Relaxed structures: Ge

Films of Ge with (110) faces were cut to different thicknesses. Hydrogen caps every broken bond. The in-plane lattice was held at the bulk's, and all atoms relaxed.

The (110) surface of Ge (Fd-3m), 10.0 Å film, hydrogen-capped, relaxed in PBEsol (GPAW):
14
Lattice="4.021 0 0 0 5.6866 0 0 0 23.5681" pbc="T T F"
H 2.011 1.959 6.528
H 0 5.15 6.528
Ge 2.011 2.862 7.809
Ge 0 4.246 7.809
Ge 0 0.002 9.783
Ge 2.011 1.42 9.783
Ge 2.011 2.843 11.784
Ge 0 4.265 11.784
Ge 0 0.002 13.785
Ge 2.011 1.42 13.785
Ge 2.011 2.862 15.76
Ge 0 4.246 15.76
H 2.011 1.959 17.04
H 0 5.15 17.04
